Relaxed structures: RuB2

The amount of Sb in RuB2 was varied, by putting it in place of one Ru atom in cells of 24 and 12 atoms. In each cell the atoms and the lattice relaxed.

Sb substituting for Ru in RuB2 (Pmmn), 12.5% Sb, relaxed in r2SCAN (VASP):
{"group": "Fmm2", "cell": {"a": 9.411, "b": 11.644, "c": 8.149}, "sites": [["B", "8d", 0.0983, 0, 0.3088], ["B", "8d", 0.1035, 0, 0.8187], ["B", "16e", 0.0963, 0.2491, 0.805], ["B", "16e", 0.1537, 0.1256, 0.9438], ["B", "16e", 0.1578, 0.1288, 0.4365], ["Ru", "4a", 0, 0, 0.0486], ["Ru", "8c", 0, 0.2457, 0.0452], ["Ru", "16e", 0.2486, 0.1284, 0.6994], ["Sb", "4a", 0, 0, 0.5671]]}

Sb substituting for Ru in RuB2 (Pmmn), 12.5% Sb, relaxed in PBEsol (GPAW):
{"group": "Fmm2", "cell": {"a": 9.367, "b": 11.549, "c": 8.12}, "sites": [["B", "8d", 0.0984, 0, 0.3083], ["B", "8d", 0.1033, 0, 0.8193], ["B", "16e", 0.0962, 0.2488, 0.8045], ["B", "16e", 0.1537, 0.1256, 0.944], ["B", "16e", 0.1572, 0.1292, 0.4367], ["Ru", "4a", 0, 0, 0.0505], ["Ru", "8c", 0, 0.2457, 0.0461], ["Ru", "16e", 0.2492, 0.1277, 0.6983], ["Sb", "4a", 0, 0, 0.5683]]}

Sb substituting for Ru in RuB2 (Pmmn), 25% Sb, relaxed in r2SCAN (VASP):
{"group": "Fmm2", "cell": {"a": 5.844, "b": 9.558, "c": 8.266}, "sites": [["B", "8c", 0, 0.0956, 0.8196], ["B", "8c", 0, 0.1038, 0.3057], ["B", "16e", 0.2448, 0.1593, 0.1881], ["Ru", "4a", 0, 0, 0.0817], ["Ru", "8b", 0.25, 0.25, 0.4282], ["Sb", "4a", 0, 0, 0.5586]]}

Sb substituting for Ru in RuB2 (Pmmn), 25% Sb, relaxed in PBEsol (GPAW):
{"group": "Fmm2", "cell": {"a": 5.791, "b": 9.505, "c": 8.247}, "sites": [["B", "8c", 0, 0.096, 0.8202], ["B", "8c", 0, 0.1032, 0.3056], ["B", "16e", 0.245, 0.1589, 0.1882], ["Ru", "4a", 0, 0, 0.0797], ["Ru", "8b", 0.25, 0.25, 0.4294], ["Sb", "4a", 0, 0, 0.5573]]}
